Crystal record: MgTa3C (Pm-3m)

MgTa3C was derived from MgTi3C (Pm-3m) by replacing Ti by Ta.

Method
We optimised the atoms and lattice with plane-wave r2SCAN in our DFT code, keeping the symmetry. For comparison we relaxed it with PBEsol (our DFT code).

Computing times, on virtual CPUs of a shared AMD EPYC server
Method | k-points | One run
r2SCAN (our DFT code) | 8×8×8 | 24 s on 1 CPU
PBEsol (our DFT code) | 8×8×8 | 17 s on 1 CPU
r2SCAN+SOC (VASP) | 8×8×8 | not given
TM (VASP) | 8×8×8 | not given
HSE06 (our DFT code) | 7×7×7 | 51 s on 2 CPUs
HISS+SOC (our DFT code) | 7×7×7 | 2.9 min on 8 CPUs
One run is the wall time to compute the 5-atom cell from scratch, at fixed geometry with those k-points, plus any analysis of its bands, orbitals and charges, which differs between methods.

A machine-learned potential finds that this structure, once disturbed, distorts and gains at least 11 meV per atom. The formation energy's elemental references include diamond-cubic C. The plasma energy is the unscreened one, from the bands' slopes on the Fermi surface, which was sampled on a fine grid of its own, and not on the k-mesh. It is not the plasmon's energy, which is shifted by transitions between bands. Among metals that have been measured, Drude fits to optical data mostly come within 10% of such values for simple and noble metals. They are up to about 40% lower for transition metals and their compounds, and lower still for strongly correlated ones. Spin-orbit coupling can matter with Ta: in tests on metals with 5d elements, it lowered the plasma energy by 5% typically and 17% at most. The product ρλ of resistivity and mean free path follows from the Fermi surface alone, which was sampled on a fine grid of its own, and not on the k-mesh. It assumes one mean free path λ for all electrons, and gives neither ρ nor λ by itself. The smaller it is, the less resistivity a thin film's or wire's surfaces add. As a guide to real films it is rough: among metals that have been measured, fits to resistivity against thickness match it for some, and are larger for most, at times tenfold. Spin-orbit coupling can matter with Ta: in tests on W and Pt, it raised ρλ by 10 to 25%.

Properties
Property | r2SCAN | PBEsol
Formation energy (eV/atom) | −0.018 | −0.005
Volume per atom (Å³) | 16.10 | 15.86
Drude plasma energy (mean over directions), in eV | 3.47 | 3.53
Resistivity times mean free path, ρλ (mean over directions), in 10⁻¹⁶ Ω m² | 11.3 | 10.8

It has no band gap in r2SCAN, and the states at the Fermi level are mainly Ta d. It has none in HSE06 or HISS+SOC either.

Stability
At 0 K, PBEsol finds no imaginary vibration at the zone centre.

Structure
The crystal is cubic (Pm-3m). Its primitive cell in fractional coordinates:
a, b, c = 4.317, 4.317, 4.317 Å; α, β, γ = 90°, 90°, 90°
C 0.5 0.5 0.5
Mg 0 0 0
Ta 0 0.5 0.5
Ta 0.5 0 0.5
Ta 0.5 0.5 0